Crystal record: Al2B2AsP3 (Pm)

This crystal was derived from AlBP2 (Pmn21; itself made from BP by substitution) by replacing 25% of the P by As in an ordered pattern.

Method
HSE06: hybrid DFT (our DFT code), gave the structure
r2SCAN: meta-GGA DFT (our DFT code), relaxed for itself
r2SCAN+D3(BJ)+SOC: meta-GGA DFT (our DFT code), relaxed for itself

Computing times, on virtual CPUs of a shared Intel Xeon server
Method | k-points | One run
HSE06 (our DFT code) | 8×4×5 | 2.6 min on 2 CPUs
r2SCAN (our DFT code) | 8×4×5 | 97 s on 1 CPU
r2SCAN+D3(BJ)+SOC (our DFT code) | 8×4×5 | 2.9 min on 1 CPU
PBE0 (PySCF) | 4×2×3 | not given
RPA@r2SCAN (VASP) | n/a | not given
One run is the wall time to compute the 8-atom cell from scratch, at fixed geometry with those k-points, plus any analysis of its bands, orbitals and charges, which differs between methods. The RPA's time for a cell covers about twenty starts of its program, on the primitive cell and several k-meshes, which count as one run.

Properties
Method | Band gap (eV) | Volume per atom (Å³) | Harmonic-mean hole mass (m_e)
HSE06 | 1.33 | 16.22 | n/a
r2SCAN | 0.96 | 16.35 | 0.42
r2SCAN+D3(BJ)+SOC | 0.92 | 16.13 | 0.42

In HSE06 the gap is indirect. PBE0 typically makes a semiconductor's gap 0.5 eV too wide. The hybrid PBE0 in the program PySCF disagrees on the band gap, giving 2.14 eV. PBEsol in our DFT code disagrees on the band gap, giving 0.53 eV.

Stability
At 0 K, HSE06 finds no imaginary vibration at the zone centre. Its HSE06 energy of mixing from AlBP2 and AlBAs2 in the Pmn21 structure is −16 meV/atom. The RPA's numerical error is about 5 meV per atom in a crystal with a clear gap and 15 in one without, or at times three times that, so it doesn't resolve smaller differences. In RPA@r2SCAN (VASP), at the HSE06 geometry, this crystal's energy of mixing from AlBP2 and AlBAs2 in the Pmn21 structure is −20.6 meV/atom.

Structure
data_Al2B2AsP3
_symmetry_space_group_name_H-M 'Pm'
_symmetry_Int_Tables_number 6
_cell_length_a 5.806
_cell_length_b 3.514
_cell_length_c 6.359
_cell_angle_alpha 90
_cell_angle_beta 90.16
_cell_angle_gamma 90
loop_
_atom_site_label
_atom_site_fract_x
_atom_site_fract_y
_atom_site_fract_z
B1 0.485 0.5 0.0649
B2 0.0031 0 0.9279
Al1 0.5016 0 0.5815
Al2 0.0044 0.5 0.4256
As1 0.8567 0.5 0.0655
P1 0.3537 0 0.9336
P2 0.8976 0 0.6355
P3 0.3979 0.5 0.3654